Relaxed structures: Ni6IrCo

In Ni6IrCo, every Ir atom was replaced by Cu, Rh or Pd. Each began in the structure of Ni6IrCo, and the atoms and the lattice relaxed within its symmetry.

Ni6IrCo (P4/mmm), spin-polarized, relaxed in PBEsol (VASP):
{"group": "P4/mmm", "cell": {"a": 4.995, "c": 3.511}, "sites": [["Co", "1b", 0, 0, 0.5], ["Ir", "1d", 0.5, 0.5, 0.5], ["Ni", "2e", 0, 0.5, 0.5], ["Ni", "4j", 0.2444, 0.2444, 0]]}

Ni6CuCo (P4/mmm), spin-polarized, relaxed in PBEsol (VASP):
{"group": "P4/mmm", "cell": {"a": 4.918, "c": 3.467}, "sites": [["Co", "1b", 0, 0, 0.5], ["Cu", "1d", 0.5, 0.5, 0.5], ["Ni", "2e", 0, 0.5, 0.5], ["Ni", "4j", 0.2465, 0.2465, 0]]}

Ni6PdCo (P4/mmm), spin-polarized, relaxed in PBEsol (VASP):
{"group": "P4/mmm", "cell": {"a": 5.012, "c": 3.494}, "sites": [["Co", "1b", 0, 0, 0.5], ["Ni", "2e", 0, 0.5, 0.5], ["Ni", "4j", 0.2408, 0.2408, 0], ["Pd", "1d", 0.5, 0.5, 0.5]]}
